Cd2BiAsS6 (P-31m)

This crystal was modelled from Cd2SbPTe6 (Cm; itself made from ZnPS3 by substitution) by replacing Sb by Bi, then replacing P by As, then replacing Te by S.

How was it computed?
PBE: plane-wave DFT (Quantum ESPRESSO), gave the structure
PET-OMat-S: machine-learned potential, relaxed for itself
LDA: plane-wave DFT (VASP), at the PBE geometry

Computing times, on virtual CPUs of a shared server
Method | k-points | One run
PBE (Quantum ESPRESSO) | 5×5×5 | 2.6 min on 4 CPUs
LDA (VASP) | 5×5×5 | not given
PET-OMat-S | n/a | under 1 s on 1 CPU
One run is the wall time to compute the 10-atom cell from scratch, at fixed geometry with those k-points, plus any analysis of its bands, orbitals and charges, which differs between methods.

An atom moved by 0.9 Å as the cell relaxed, so its bonds may not be those that it was built with. Spin-orbit coupling is left out of the properties listed below, though the crystal holds Bi. The formation energy's elemental references include the S8 molecule.

Where are the atoms?
The crystal is trigonal, P-31m (No. 162), with a = 6.624 Å, c = 6.800 Å. Its sites are As 1a (0, 0, 0); Cd 2c (1/3, 2/3, 0); Bi 1b (0, 0, 1/2); S 6k (0, 0.2997, 0.207). Cd has 6 S at 2.72 Å; Bi has 2 As at 3.40 and 6 S at 2.81 Å.

What is known of its stability?
At 0 K, PET-OMat-S finds a vibration that is very soft or unstable.

What does the calculation predict?
Property | PBE | PET-OMat-S | LDA
Band gap (eV) | 0.13 | n/a | 0.04
Formation energy (eV/atom) | −0.198 | −0.189 | n/a
Volume per atom (Å³) | 25.84 | 25.98 | n/a
Bulk modulus (GPa) | n/a | 41 | n/a